Relaxed structures from a DFT study of interstitial Ni in WSe2 (P63/mmc)

They can include metastable forms and reference structures, such as a clean host or a free molecule. Learned potentials proposed many of the starting structures, and made any amorphous part.

A periodic cell (NiSe36W18, charge +2), relaxed in r2SCAN+rVV10:
55
Lattice="9.9001 0 0 4.95 8.5737 0 0 0 13.1509" pbc="T T T"
Ni 3.282 1.902 0.569
Se 1.568 0.906 1.601
Se 5.034 0.914 1.599
Se 8.253 0.958 1.62
Se 6.607 3.814 1.613
Se 9.904 3.815 1.613
Se 3.31 3.903 1.596
Se 4.956 6.669 1.618
Se 8.255 6.669 1.612
Se 11.557 6.673 1.613
W 3.292 1.899 3.228
W 6.604 1.912 3.271
W 9.882 1.91 3.273
W 4.96 4.76 3.269
W 8.246 4.76 3.261
W 11.533 4.765 3.267
W 6.597 7.601 3.273
W 9.894 7.603 3.269
W 13.196 7.616 3.269
Se 1.663 0.961 4.909
Se 4.936 0.961 4.906
Se 8.248 0.953 4.935
Se 3.3 3.8 4.904
Se 6.608 3.818 4.936
Se 9.899 3.821 4.935
Se 4.948 6.67 4.934
Se 8.254 6.668 4.935
Se 11.554 6.673 4.935
Se 3.3 1.902 8.242
Se 6.605 1.904 8.224
Se 9.893 1.903 8.222
Se 4.957 4.762 8.222
Se 8.251 4.761 8.237
Se 11.543 4.763 8.222
Se 6.598 7.609 8.222
Se 9.901 7.609 8.222
Se 13.199 7.615 8.231
W 1.632 0.943 9.881
W 4.978 0.94 9.882
W 8.256 0.96 9.89
W 3.304 3.844 9.882
W 6.604 3.813 9.894
W 9.91 3.811 9.893
W 4.958 6.668 9.889
W 8.255 6.681 9.893
W 11.553 6.67 9.889
Se 3.297 1.906 11.475
Se 6.599 1.899 11.543
Se 9.894 1.897 11.543
Se 4.945 4.766 11.544
Se 8.249 4.763 11.541
Se 11.547 4.768 11.546
Se 6.59 7.619 11.543
Se 9.901 7.617 11.546
Se 13.196 7.619 11.54

A periodic cell (NiSe36W18, charge +2, atomic moments summing to 1.9 μB), relaxed in r2SCAN+rVV10:
55
Lattice="9.9001 0 0 4.95 8.5737 0 0 0 13.1509" pbc="T T T"
Ni 14.824 8.557 0.003
Se 1.629 0.945 1.642
Se 8.276 0.949 1.64
Se 4.951 0.957 1.621
Se 3.3 3.816 1.619
Se 6.606 3.819 1.618
Se 9.904 3.82 1.63
Se 4.954 6.7 1.642
Se 8.255 6.675 1.63
Se 11.555 6.676 1.631
W 3.307 1.911 3.279
W 6.586 1.911 3.28
W 9.894 1.92 3.309
W 4.946 4.75 3.279
W 8.247 4.764 3.288
W 11.553 4.764 3.289
W 6.609 7.613 3.309
W 9.901 7.627 3.288
W 13.189 7.62 3.31
Se 6.594 3.811 4.949
Se 1.661 0.964 4.954
Se 4.952 0.968 4.95
Se 8.241 0.966 4.958
Se 3.31 3.811 4.951
Se 9.903 3.827 4.96
Se 4.952 6.66 4.956
Se 8.263 6.669 4.96
Se 11.546 6.671 4.962
Se 3.304 1.903 8.184
Se 6.587 1.905 8.183
Se 9.9 1.914 8.187
Se 4.947 4.747 8.183
Se 8.256 4.762 8.194
Se 11.539 4.763 8.194
Se 6.611 7.61 8.185
Se 9.898 7.606 8.194
Se 13.189 7.61 8.192
W 1.66 0.954 9.836
W 8.243 0.964 9.833
W 4.96 6.654 9.834
W 4.951 0.947 9.856
W 3.297 3.811 9.855
W 6.603 3.81 9.856
W 9.903 3.823 9.865
W 8.263 6.662 9.864
W 11.541 6.662 9.866
Se 3.296 1.899 11.513
Se 6.596 1.9 11.514
Se 9.897 1.875 11.505
Se 4.947 4.755 11.514
Se 8.243 4.755 11.526
Se 11.549 4.757 11.525
Se 6.576 7.626 11.506
Se 9.897 7.616 11.524
Se 13.225 7.631 11.494

A periodic cell (NiSe36W18), relaxed in r2SCAN+rVV10:
55
Lattice="9.9001 0 0 4.95 8.5737 0 0 0 13.1509" pbc="T T T"
Ni 3.277 1.898 0.589
Se 1.545 0.896 1.594
Se 5.05 0.909 1.594
Se 8.25 0.962 1.65
Se 6.61 3.818 1.639
Se 9.899 3.817 1.637
Se 3.31 3.92 1.59
Se 4.955 6.666 1.648
Se 8.253 6.668 1.636
Se 11.551 6.67 1.647
W 3.293 1.899 3.236
W 6.605 1.92 3.31
W 9.884 1.917 3.31
W 4.964 4.758 3.308
W 8.249 4.763 3.302
W 11.534 4.759 3.304
W 6.602 7.599 3.308
W 9.889 7.605 3.304
W 13.195 7.617 3.305
Se 1.677 0.968 4.929
Se 4.925 0.969 4.928
Se 3.302 3.781 4.929
Se 8.25 0.953 4.97
Se 6.61 3.818 4.973
Se 9.902 3.817 4.971
Se 4.951 6.668 4.969
Se 8.254 6.67 4.97
Se 11.551 6.669 4.967
Se 3.299 1.904 8.215
Se 6.601 1.904 8.192
Se 9.894 1.903 8.19
Se 4.952 4.762 8.191
Se 8.25 4.762 8.202
Se 11.545 4.764 8.191
Se 6.596 7.614 8.19
Se 9.9 7.615 8.191
Se 13.198 7.618 8.199
W 1.636 0.944 9.852
W 4.972 0.944 9.855
W 8.255 0.96 9.857
W 3.303 3.836 9.856
W 6.603 3.812 9.856
W 9.911 3.81 9.857
W 4.959 6.669 9.857
W 8.255 6.679 9.857
W 11.55 6.669 9.855
Se 3.295 1.903 11.492
Se 6.599 1.902 11.519
Se 9.899 1.899 11.519
Se 4.95 4.762 11.519
Se 8.251 4.761 11.514
Se 11.547 4.764 11.52
Se 6.597 7.618 11.52
Se 9.901 7.615 11.52
Se 13.198 7.617 11.514

A periodic cell (NiSe36W18, charge +1, atomic moments summing to 0.9 μB), relaxed in r2SCAN+rVV10:
55
Lattice="9.9001 0 0 4.95 8.5737 0 0 0 13.1509" pbc="T T T"
Ni 3.291 1.901 0.559
Se 1.568 0.907 1.613
Se 5.032 0.913 1.61
Se 8.251 0.958 1.635
Se 6.606 3.816 1.627
Se 9.9 3.816 1.626
Se 3.306 3.903 1.609
Se 4.954 6.669 1.633
Se 8.253 6.668 1.625
Se 11.554 6.672 1.629
W 3.295 1.901 3.252
W 6.606 1.914 3.293
W 9.884 1.913 3.295
W 4.961 4.763 3.292
W 8.248 4.761 3.285
W 11.534 4.765 3.291
W 6.599 7.603 3.294
W 9.894 7.604 3.291
W 13.197 7.617 3.291
Se 1.663 0.961 4.932
Se 4.938 0.96 4.93
Se 3.3 3.798 4.93
Se 8.249 0.952 4.959
Se 6.607 3.816 4.959
Se 9.899 3.817 4.959
Se 4.949 6.668 4.959
Se 8.254 6.667 4.959
Se 11.553 6.671 4.959
Se 3.3 1.904 8.22
Se 6.605 1.906 8.199
Se 9.893 1.905 8.198
Se 4.955 4.764 8.198
Se 8.25 4.762 8.213
Se 11.543 4.765 8.198
Se 6.597 7.612 8.198
Se 9.9 7.612 8.198
Se 13.199 7.618 8.209
W 1.63 0.941 9.86
W 4.978 0.939 9.86
W 8.253 0.96 9.869
W 3.302 3.843 9.861
W 6.6 3.811 9.87
W 9.909 3.81 9.87
W 4.958 6.667 9.868
W 8.253 6.678 9.87
W 11.549 6.668 9.867
Se 3.299 1.904 11.465
Se 6.601 1.901 11.529
Se 9.896 1.899 11.529
Se 4.948 4.765 11.53
Se 8.25 4.762 11.527
Se 11.548 4.766 11.531
Se 6.594 7.618 11.53
Se 9.902 7.616 11.531
Se 13.198 7.618 11.527

A periodic cell (NiSe76W38, charge +1, atomic moments summing to 0.9 μB), relaxed in r2SCAN+rVV10:
115
Lattice="-11.5501 -8.5737 0 -13.2001 5.7158 0 -6.6001 0 -13.1509" pbc="T T T"
Ni -28.056 -0.955 -12.599
Se -16.584 -7.67 -11.542
Se -24.739 -4.781 -11.525
Se -21.452 -4.765 -11.525
Se -18.159 -4.758 -11.532
Se -14.848 -4.668 -11.543
Se -26.317 -1.952 -11.543
Se -23.079 -1.908 -11.524
Se -19.799 -1.903 -11.524
Se -16.509 -1.886 -11.525
Se -13.19 -1.886 -11.524
Se -9.901 -1.904 -11.523
Se -21.449 0.949 -11.524
Se -24.74 0.958 -11.53
Se -18.155 0.953 -11.524
Se -14.849 0.952 -11.525
Se -11.55 0.952 -11.523
Se -8.272 0.951 -11.524
Se -19.814 3.793 -11.525
Se -16.502 3.8 -11.532
W -18.168 -6.657 -9.865
W -14.849 -6.668 -9.902
W -26.399 -3.831 -9.865
W -23.098 -3.811 -9.86
W -19.801 -3.808 -9.863
W -16.517 -3.798 -9.866
W -13.181 -3.798 -9.864
W -21.444 -0.952 -9.856
W -8.251 -0.952 -9.859
W -24.731 -0.942 -9.864
W -18.153 -0.947 -9.857
W -14.849 -0.95 -9.861
W -11.545 -0.947 -9.855
W -23.097 1.907 -9.861
W -19.803 1.902 -9.856
W -16.501 1.904 -9.863
W -13.198 1.901 -9.856
W -9.905 1.907 -9.856
W -18.151 4.742 -9.864
Se -16.495 -7.618 -8.227
Se -21.45 -4.761 -8.194
Se -18.153 -4.761 -8.195
Se -14.85 -4.771 -8.227
Se -11.547 -4.762 -8.194
Se -26.407 -1.902 -8.227
Se -23.097 -1.907 -8.193
Se -19.798 -1.907 -8.192
Se -16.501 -1.902 -8.194
Se -13.199 -1.901 -8.193
Se -9.898 -1.906 -8.192
Se -21.452 0.951 -8.191
Se -18.15 0.955 -8.192
Se -14.853 0.952 -8.193
Se -11.551 0.954 -8.188
Se -8.254 0.952 -8.193
Se -19.803 3.808 -8.192
Se -16.5 3.807 -8.194
Se -13.199 3.807 -8.193
Se -18.149 -6.671 -4.955
Se -14.853 -6.667 -4.954
Se -11.561 -6.666 -4.963
Se -23.103 -3.821 -4.963
Se -19.797 -3.82 -4.962
Se -16.498 -3.811 -4.954
Se -13.201 -3.81 -4.954
Se -9.908 -3.803 -4.962
Se -18.14 -0.95 -4.962
Se -14.847 -0.953 -4.954
Se -11.551 -0.95 -4.954
Se -8.25 -0.951 -4.954
Se -4.949 -0.95 -4.955
Se -19.793 1.913 -4.963
Se -16.499 1.906 -4.954
Se -13.202 1.903 -4.954
Se -9.901 1.904 -4.953
Se -14.852 4.763 -4.955
Se -21.45 -0.953 -4.945
W -13.205 -7.622 -3.291
W -21.451 -4.764 -3.291
W -18.15 -4.767 -3.29
W -14.851 -4.765 -3.288
W -11.551 -4.765 -3.292
W -8.251 -4.737 -3.301
W -23.125 -1.92 -3.302
W -19.777 -1.92 -3.301
W -16.497 -1.906 -3.29
W -13.199 -1.906 -3.288
W -9.902 -1.903 -3.29
W -6.599 -1.903 -3.29
W -14.851 0.95 -3.289
W -18.151 0.952 -3.292
W -11.553 0.952 -3.288
W -8.25 0.953 -3.288
W -4.951 0.952 -3.289
W -16.502 3.81 -3.29
W -13.203 3.806 -3.291
Se -21.451 -0.953 -1.694
Se -14.852 -6.668 -1.624
Se -11.556 -6.671 -1.63
Se -23.105 -3.814 -1.631
Se -19.796 -3.814 -1.63
Se -16.499 -3.811 -1.626
Se -13.199 -3.811 -1.625
Se -9.901 -3.806 -1.63
Se -6.598 -3.806 -1.63
Se -18.144 -0.954 -1.63
Se -14.848 -0.953 -1.624
Se -11.55 -0.951 -1.623
Se -8.25 -0.952 -1.625
Se -4.949 -0.951 -1.625
Se -16.501 1.905 -1.626
Se -13.202 1.904 -1.624
Se -9.901 1.906 -1.625
Se -6.599 1.904 -1.624
Se -14.851 4.763 -1.626

A periodic cell (NiSe76W38), relaxed in r2SCAN+rVV10:
115
Lattice="-11.5501 -8.5737 0 -13.2001 5.7158 0 -6.6001 0 -13.1509" pbc="T T T"
Ni -28.058 -0.954 -12.572
Se -16.598 -7.677 -11.573
Se -14.849 -4.65 -11.572
Se -26.303 -1.959 -11.571
Se -24.743 -4.777 -11.512
Se -21.452 -4.762 -11.51
Se -18.16 -4.756 -11.526
Se -23.083 -1.903 -11.512
Se -19.799 -1.901 -11.51
Se -16.508 -1.891 -11.512
Se -13.189 -1.89 -11.512
Se -9.898 -1.902 -11.51
Se -24.739 0.96 -11.526
Se -21.447 0.952 -11.509
Se -18.152 0.953 -11.51
Se -14.848 0.951 -11.51
Se -11.549 0.954 -11.509
Se -8.267 0.956 -11.512
Se -19.807 3.797 -11.512
Se -16.5 3.8 -11.526
W -18.164 -6.653 -9.856
W -14.85 -6.668 -9.921
W -26.405 -3.829 -9.857
W -16.519 -3.805 -9.857
W -13.18 -3.805 -9.857
W -24.736 -0.937 -9.856
W -16.5 1.905 -9.85
W -18.144 4.745 -9.857
W -23.102 -3.808 -9.849
W -19.801 -3.808 -9.85
W -21.446 -0.951 -9.844
W -14.849 -0.954 -9.849
W -8.248 -0.95 -9.849
W -18.152 -0.948 -9.844
W -11.546 -0.948 -9.843
W -23.098 1.907 -9.85
W -19.801 1.903 -9.843
W -13.198 1.901 -9.844
W -9.905 1.907 -9.843
Se -16.479 -7.608 -8.231
Se -21.451 -4.758 -8.184
Se -18.15 -4.761 -8.187
Se -14.849 -4.786 -8.231
Se -11.549 -4.761 -8.187
Se -26.42 -1.892 -8.231
Se -23.103 -1.902 -8.185
Se -19.799 -1.906 -8.181
Se -16.499 -1.908 -8.185
Se -13.199 -1.908 -8.185
Se -9.896 -1.904 -8.184
Se -21.451 0.954 -8.18
Se -18.148 0.955 -8.181
Se -14.852 0.951 -8.184
Se -11.55 0.954 -8.177
Se -8.247 0.957 -8.185
Se -19.796 3.814 -8.185
Se -16.499 3.811 -8.187
Se -13.204 3.813 -8.185
Se -18.149 -6.671 -4.952
Se -14.852 -6.669 -4.951
Se -11.558 -6.668 -4.96
Se -23.103 -3.818 -4.959
Se -19.797 -3.818 -4.959
Se -16.499 -3.812 -4.951
Se -13.201 -3.811 -4.951
Se -9.905 -3.805 -4.959
Se -18.143 -0.952 -4.959
Se -14.848 -0.954 -4.951
Se -11.551 -0.951 -4.951
Se -8.25 -0.952 -4.951
Se -4.949 -0.951 -4.952
Se -19.795 1.911 -4.959
Se -16.499 1.905 -4.951
Se -13.202 1.903 -4.951
Se -9.9 1.905 -4.95
Se -14.851 4.763 -4.952
Se -21.45 -0.953 -4.941
W -13.201 -7.619 -3.289
W -21.45 -4.761 -3.291
W -18.15 -4.766 -3.289
W -14.85 -4.764 -3.287
W -11.548 -4.765 -3.291
W -8.25 -4.741 -3.297
W -23.119 -1.916 -3.298
W -19.781 -1.916 -3.297
W -16.498 -1.904 -3.289
W -13.199 -1.905 -3.287
W -9.902 -1.905 -3.289
W -6.597 -1.905 -3.289
W -18.152 0.951 -3.291
W -14.85 0.951 -3.287
W -11.551 0.953 -3.287
W -8.249 0.953 -3.288
W -4.949 0.953 -3.287
W -16.5 3.811 -3.288
W -13.199 3.808 -3.289
Se -21.451 -0.953 -1.662
Se -14.85 -6.669 -1.623
Se -11.552 -6.67 -1.627
Se -23.102 -3.811 -1.627
Se -19.798 -3.812 -1.626
Se -16.5 -3.811 -1.625
Se -13.198 -3.812 -1.625
Se -9.9 -3.809 -1.626
Se -6.6 -3.809 -1.626
Se -18.148 -0.954 -1.626
Se -14.849 -0.954 -1.623
Se -11.55 -0.952 -1.623
Se -8.25 -0.953 -1.625
Se -4.949 -0.953 -1.624
Se -16.502 1.904 -1.626
Se -13.202 1.905 -1.623
Se -9.9 1.907 -1.625
Se -6.6 1.904 -1.623
Se -14.85 4.763 -1.625

A periodic cell (NiSe76W38, charge +1, atomic moments summing to 1 μB), relaxed in r2SCAN+rVV10:
115
Lattice="-11.5501 -8.5737 0 -13.2001 5.7158 0 -6.6001 0 -13.1509" pbc="T T T"
Ni -28.056 -0.955 -12.599
Se -16.584 -7.67 -11.542
Se -24.739 -4.781 -11.525
Se -21.452 -4.765 -11.525
Se -18.159 -4.758 -11.532
Se -14.848 -4.668 -11.543
Se -26.317 -1.952 -11.543
Se -23.079 -1.908 -11.524
Se -19.799 -1.903 -11.524
Se -16.509 -1.886 -11.525
Se -13.19 -1.886 -11.524
Se -9.901 -1.904 -11.523
Se -21.449 0.949 -11.524
Se -24.74 0.958 -11.53
Se -18.155 0.953 -11.524
Se -14.849 0.952 -11.525
Se -11.55 0.952 -11.523
Se -8.272 0.951 -11.524
Se -19.814 3.793 -11.525
Se -16.502 3.8 -11.532
W -18.168 -6.657 -9.865
W -14.849 -6.668 -9.902
W -26.399 -3.831 -9.865
W -23.098 -3.811 -9.86
W -19.801 -3.808 -9.863
W -16.517 -3.798 -9.866
W -13.181 -3.798 -9.864
W -21.444 -0.952 -9.856
W -8.251 -0.952 -9.859
W -24.731 -0.942 -9.864
W -18.153 -0.947 -9.857
W -14.849 -0.95 -9.861
W -11.545 -0.947 -9.855
W -23.097 1.907 -9.861
W -19.803 1.902 -9.856
W -16.501 1.904 -9.863
W -13.198 1.901 -9.856
W -9.905 1.907 -9.856
W -18.151 4.742 -9.864
Se -16.495 -7.618 -8.227
Se -21.45 -4.761 -8.194
Se -18.153 -4.761 -8.195
Se -14.85 -4.771 -8.227
Se -11.547 -4.762 -8.194
Se -26.407 -1.902 -8.227
Se -23.097 -1.907 -8.193
Se -19.798 -1.907 -8.192
Se -16.501 -1.902 -8.194
Se -13.199 -1.901 -8.193
Se -9.898 -1.906 -8.192
Se -21.452 0.951 -8.191
Se -18.15 0.955 -8.192
Se -14.853 0.952 -8.193
Se -11.551 0.954 -8.188
Se -8.254 0.952 -8.193
Se -19.803 3.808 -8.192
Se -16.5 3.807 -8.194
Se -13.199 3.807 -8.193
Se -18.149 -6.671 -4.955
Se -14.853 -6.667 -4.954
Se -11.561 -6.666 -4.963
Se -23.103 -3.821 -4.963
Se -19.797 -3.82 -4.962
Se -16.498 -3.811 -4.954
Se -13.201 -3.81 -4.954
Se -9.908 -3.803 -4.962
Se -18.14 -0.95 -4.962
Se -14.847 -0.953 -4.954
Se -11.551 -0.95 -4.954
Se -8.25 -0.951 -4.954
Se -4.949 -0.95 -4.955
Se -19.793 1.913 -4.963
Se -16.499 1.906 -4.954
Se -13.202 1.903 -4.954
Se -9.901 1.904 -4.953
Se -14.852 4.763 -4.955
Se -21.45 -0.953 -4.945
W -13.205 -7.622 -3.291
W -21.451 -4.764 -3.291
W -18.15 -4.767 -3.29
W -14.851 -4.765 -3.288
W -11.551 -4.765 -3.292
W -8.251 -4.737 -3.301
W -23.125 -1.92 -3.302
W -19.777 -1.92 -3.301
W -16.497 -1.906 -3.29
W -13.199 -1.906 -3.288
W -9.902 -1.903 -3.29
W -6.599 -1.903 -3.29
W -14.851 0.95 -3.289
W -18.151 0.952 -3.292
W -11.553 0.952 -3.288
W -8.25 0.953 -3.288
W -4.951 0.952 -3.289
W -16.502 3.81 -3.29
W -13.203 3.806 -3.291
Se -21.451 -0.953 -1.694
Se -14.852 -6.668 -1.624
Se -11.556 -6.671 -1.63
Se -23.105 -3.814 -1.631
Se -19.796 -3.814 -1.63
Se -16.499 -3.811 -1.626
Se -13.199 -3.811 -1.625
Se -9.901 -3.806 -1.63
Se -6.598 -3.806 -1.63
Se -18.144 -0.954 -1.63
Se -14.848 -0.953 -1.624
Se -11.55 -0.951 -1.623
Se -8.25 -0.952 -1.625
Se -4.949 -0.951 -1.625
Se -16.501 1.905 -1.626
Se -13.202 1.904 -1.624
Se -9.901 1.906 -1.625
Se -6.599 1.904 -1.624
Se -14.851 4.763 -1.626

A periodic cell (NiSe36W18, charge +2, net moment 2 μB), relaxed in HSE06:
55
Lattice="9.9001 0 0 4.95 8.5737 0 0 0 13.1509" pbc="T T T"
Ni 14.83 8.561 0
Se 4.951 0.956 1.635
Se 3.299 3.817 1.634
Se 6.606 3.819 1.631
Se 9.902 3.82 1.647
Se 8.255 6.674 1.647
Se 11.553 6.676 1.648
Se 1.631 0.946 1.663
Se 8.275 0.949 1.66
Se 4.954 6.699 1.661
W 3.307 1.912 3.282
W 6.585 1.911 3.282
W 9.895 1.921 3.316
W 4.945 4.75 3.282
W 8.243 4.762 3.294
W 11.551 4.763 3.294
W 6.609 7.613 3.317
W 9.898 7.625 3.294
W 13.187 7.617 3.316
Se 1.663 0.965 4.946
Se 4.953 0.969 4.94
Se 8.24 0.966 4.948
Se 3.311 3.811 4.941
Se 6.593 3.81 4.94
Se 4.952 6.658 4.948
Se 9.903 3.827 4.953
Se 8.263 6.668 4.954
Se 11.546 6.67 4.954
Se 3.304 1.904 8.192
Se 6.587 1.906 8.19
Se 9.899 1.916 8.195
Se 4.947 4.746 8.19
Se 8.257 4.763 8.204
Se 11.539 4.763 8.204
Se 6.611 7.609 8.195
Se 9.897 7.605 8.204
Se 13.186 7.609 8.199
W 1.663 0.957 9.83
W 8.243 0.964 9.826
W 6.606 3.811 9.85
W 4.958 6.653 9.827
W 4.953 0.948 9.85
W 3.299 3.812 9.85
W 9.904 3.823 9.862
W 8.264 6.663 9.862
W 11.541 6.661 9.863
Se 3.298 1.899 11.496
Se 6.596 1.901 11.497
Se 9.897 1.876 11.485
Se 4.948 4.754 11.497
Se 8.243 4.755 11.513
Se 11.55 4.756 11.51
Se 6.577 7.625 11.486
Se 9.898 7.618 11.509
Se 13.222 7.629 11.475

A periodic cell (NiSe36W18, charge +1, net moment 1 μB), relaxed in HSE06:
55
Lattice="9.9001 0 0 4.95 8.5737 0 0 0 13.1509" pbc="T T T"
Ni 3.293 1.904 0.496
Se 1.572 0.91 1.688
Se 5.027 0.912 1.684
Se 8.251 0.958 1.677
Se 6.605 3.815 1.669
Se 9.899 3.815 1.669
Se 3.302 3.901 1.683
Se 4.953 6.669 1.676
Se 8.252 6.667 1.668
Se 11.551 6.67 1.671
W 3.295 1.901 3.305
W 6.611 1.916 3.331
W 9.88 1.915 3.333
W 4.965 4.766 3.331
W 8.248 4.761 3.32
W 11.529 4.768 3.331
W 6.599 7.597 3.332
W 9.895 7.599 3.33
W 13.196 7.617 3.327
Se 1.655 0.956 4.963
Se 4.947 0.956 4.961
Se 8.249 0.951 4.985
Se 3.301 3.806 4.962
Se 6.61 3.817 4.985
Se 9.896 3.817 4.986
Se 4.948 6.669 4.985
Se 8.253 6.663 4.986
Se 11.553 6.67 4.986
Se 3.3 1.904 8.19
Se 6.611 1.909 8.172
Se 9.887 1.907 8.172
Se 4.96 4.769 8.172
Se 8.25 4.763 8.192
Se 11.538 4.77 8.171
Se 6.595 7.608 8.172
Se 9.901 7.606 8.171
Se 13.198 7.618 8.19
W 1.622 0.936 9.813
W 4.988 0.934 9.813
W 8.253 0.961 9.835
W 6.6 3.811 9.835
W 9.91 3.809 9.835
W 3.303 3.854 9.813
W 4.958 6.668 9.835
W 8.253 6.679 9.835
W 11.546 6.667 9.834
Se 3.302 1.904 11.37
Se 6.601 1.9 11.485
Se 9.898 1.899 11.485
Se 4.948 4.763 11.485
Se 8.25 4.762 11.483
Se 11.549 4.764 11.487
Se 6.595 7.62 11.485
Se 9.902 7.617 11.487
Se 13.198 7.617 11.483

A periodic cell (NiSe36W18, charge +2), relaxed in HSE06:
55
Lattice="9.9001 0 0 4.95 8.5737 0 0 0 13.1509" pbc="T T T"
Ni 3.288 1.904 0.561
Se 1.573 0.909 1.621
Se 5.029 0.915 1.618
Se 8.252 0.956 1.63
Se 6.605 3.814 1.623
Se 9.901 3.815 1.623
Se 3.307 3.899 1.617
Se 4.954 6.669 1.628
Se 8.254 6.668 1.623
Se 11.557 6.673 1.622
W 3.293 1.9 3.224
W 6.605 1.909 3.272
W 9.883 1.908 3.273
W 4.958 4.763 3.27
W 8.246 4.76 3.265
W 11.535 4.768 3.269
W 6.595 7.603 3.273
W 9.897 7.604 3.27
W 13.197 7.617 3.272
Se 1.661 0.96 4.904
Se 4.936 0.959 4.901
Se 8.248 0.953 4.929
Se 3.299 3.8 4.899
Se 6.605 3.816 4.928
Se 9.899 3.818 4.927
Se 4.948 6.668 4.929
Se 8.254 6.668 4.928
Se 11.553 6.671 4.929
Se 3.301 1.903 8.246
Se 6.606 1.906 8.23
Se 9.894 1.905 8.228
Se 4.956 4.763 8.229
Se 8.251 4.761 8.243
Se 11.544 4.764 8.228
Se 6.598 7.611 8.228
Se 9.901 7.61 8.228
Se 13.199 7.617 8.237
W 1.632 0.943 9.879
W 4.978 0.94 9.88
W 8.254 0.96 9.887
W 3.303 3.842 9.88
W 6.602 3.812 9.891
W 9.909 3.81 9.89
W 4.958 6.668 9.886
W 8.254 6.679 9.89
W 11.551 6.669 9.886
Se 3.299 1.905 11.459
Se 6.601 1.899 11.533
Se 9.894 1.898 11.533
Se 4.946 4.768 11.534
Se 8.25 4.763 11.532
Se 11.547 4.768 11.536
Se 6.591 7.618 11.533
Se 9.902 7.616 11.535
Se 13.198 7.619 11.53

A periodic cell (NiSe36W18, charge +2, net moment 2 μB), relaxed in DD-RSH-CAM:
55
Lattice="9.9001 0 0 4.95 8.5737 0 0 0 13.1509" pbc="T T T"
Se 3.3 3.817 1.65
Se 6.605 3.818 1.647
Se 1.645 0.956 1.692
Se 4.952 0.957 1.651
Se 8.259 0.959 1.689
Se 9.902 3.819 1.662
Se 4.955 6.68 1.689
Se 8.253 6.674 1.662
Se 11.552 6.675 1.662
W 3.313 1.915 3.306
W 6.581 1.914 3.307
W 9.897 1.921 3.338
W 4.946 4.746 3.306
W 8.244 4.762 3.313
W 11.552 4.763 3.312
W 6.61 7.614 3.338
W 9.898 7.627 3.312
W 13.186 7.615 3.336
Se 1.666 0.966 4.972
Se 4.952 0.966 4.968
Se 8.239 0.965 4.973
Se 3.309 3.812 4.968
Se 6.596 3.812 4.968
Se 9.903 3.827 4.976
Se 4.951 6.658 4.973
Se 8.263 6.668 4.976
Se 11.544 6.669 4.975
Se 3.306 1.905 8.17
Se 6.587 1.905 8.168
Se 9.899 1.916 8.171
Se 4.947 4.746 8.168
Se 8.254 4.762 8.177
Se 11.541 4.761 8.177
Se 6.612 7.609 8.171
Se 9.897 7.608 8.177
Se 13.184 7.608 8.173
W 4.952 0.947 9.833
W 1.664 0.958 9.809
W 8.241 0.962 9.806
W 3.298 3.812 9.832
W 6.605 3.811 9.831
W 9.904 3.827 9.838
W 4.955 6.652 9.806
W 8.268 6.66 9.838
W 11.536 6.658 9.838
Se 13.205 7.619 11.449
Se 3.298 1.899 11.482
Se 6.597 1.9 11.482
Se 9.896 1.894 11.456
Se 4.948 4.755 11.482
Se 8.244 4.755 11.497
Se 11.549 4.756 11.495
Se 6.591 7.616 11.457
Se 9.898 7.616 11.494
Ni 14.837 8.566 13.149

A periodic cell (NiSe36W18, charge +1, net moment 1 μB), relaxed in DD-RSH-CAM:
55
Lattice="9.9001 0 0 4.95 8.5737 0 0 0 13.1509" pbc="T T T"
Ni 3.289 1.902 0.473
Se 1.564 0.905 1.709
Se 5.034 0.909 1.706
Se 8.251 0.959 1.692
Se 6.607 3.816 1.685
Se 9.9 3.815 1.685
Se 3.302 3.909 1.705
Se 4.955 6.668 1.691
Se 8.252 6.668 1.684
Se 11.55 6.67 1.687
W 3.294 1.901 3.328
W 8.25 4.762 3.337
W 13.195 7.617 3.344
W 6.613 1.918 3.351
W 9.878 1.916 3.354
W 4.967 4.766 3.351
W 11.528 4.77 3.351
W 6.599 7.595 3.353
W 9.896 7.597 3.35
Se 1.654 0.956 4.985
Se 4.948 0.957 4.983
Se 8.248 0.951 5.006
Se 3.302 3.807 4.983
Se 6.612 3.818 5.006
Se 9.895 3.818 5.008
Se 4.947 6.668 5.006
Se 8.254 6.662 5.007
Se 11.554 6.671 5.007
Se 11.534 4.772 8.149
Se 9.901 7.601 8.149
Se 3.3 1.905 8.161
Se 6.616 1.911 8.151
Se 9.883 1.908 8.152
Se 4.964 4.773 8.151
Se 8.25 4.763 8.177
Se 6.594 7.603 8.152
Se 13.197 7.618 8.175
W 1.618 0.934 9.787
W 4.993 0.931 9.786
W 8.253 0.961 9.821
W 6.6 3.811 9.82
W 9.91 3.809 9.82
W 3.303 3.859 9.787
W 4.959 6.667 9.821
W 8.253 6.68 9.82
W 11.544 6.665 9.82
Se 3.304 1.905 11.324
Se 6.597 1.899 11.471
Se 9.901 1.897 11.471
Se 4.945 4.761 11.471
Se 8.25 4.762 11.47
Se 11.551 4.762 11.473
Se 6.595 7.623 11.471
Se 9.902 7.62 11.473
Se 13.196 7.617 11.471
